Crystal record: KNaCd2BiSb (P-3m1)

KNaCd2BiSb was built from KNaCd2Sb2 (P-3m1) by making a 2 + 2 superlattice of Sb and Bi (0001) planes (on the ordered crystal's own axes).

How was it computed?
The geometry is from r2SCAN (VASP, 450 eV cutoff) under symmetry constraints. Values from PBEsol (VASP) and the machine-learned potential PET-OMAD-S follow a separate relaxation.

Computing times, on virtual CPUs of a shared Intel Xeon server
Method | k-points | One run
r2SCAN (VASP) | 6×6×2 | not given
r2SCAN (GPAW) | 6×6×2 | 9.6 min on 8 CPUs
PBEsol (VASP) | 6×6×2 | not given
HSE06 (VASP) | 6×6×2 | not given
PET-OMAD-S | n/a | under 1 s on 1 CPU
One run is the wall time to compute the 12-atom cell from scratch, at fixed geometry with those k-points, plus any analysis of its bands, orbitals and charges, which differs between methods. HSE06 (VASP) takes its exact exchange from every second k-point along each axis.

What does the calculation predict?
Formation energy (eV/atom): r2SCAN gives −0.414, PBEsol gives −0.291, PET-OMAD-S gives −0.293
Volume per atom (Å³): r2SCAN gives 30.72, PBEsol gives 29.80, PET-OMAD-S gives 29.87
Bulk modulus (GPa): PET-OMAD-S gives 23

It has no band gap in r2SCAN. It has none in HSE06 either.

What is known of its stability?
At 0 K, PET-OMAD-S finds no imaginary vibration in a supercell of 48 atoms.

Where are the atoms?
The crystal is trigonal (P-3m1). Its primitive cell in fractional coordinates:
a, b, c = 4.911, 4.911, 17.649 Å; α, β, γ = 90°, 90°, 120°
Na 0 0 0.2482
Na 0 0 0.7518
K 0 0 0
K 0 0 0.5
Cd 0.6667 0.3333 0.1673
Cd 0.6667 0.3333 0.6785
Cd 0.3333 0.6667 0.3215
Cd 0.3333 0.6667 0.8327
Bi 0.6667 0.3333 0.3657
Bi 0.3333 0.6667 0.6343
Sb 0.6667 0.3333 0.8656
Sb 0.3333 0.6667 0.1344